Relaxed structures: Au2ClI

In Au2ClI, every Cl atom was replaced by F or Br. Each began in the structure of Au2ClI, and the atoms and the lattice relaxed within its symmetry.

Au2BrI (Amm2), held on the lattice of Au2ClI, relaxed in PBE+D3(BJ):
{"group": "Amm2", "cell": {"a": 3.688, "b": 6.91, "c": 8.394}, "sites": [["Au", "2a", 0, 0, 0.3942], ["Au", "2b", 0.5, 0, 0.6141], ["Br", "2a", 0, 0, 0.8264], ["I", "2b", 0.5, 0, 0.1653]]}
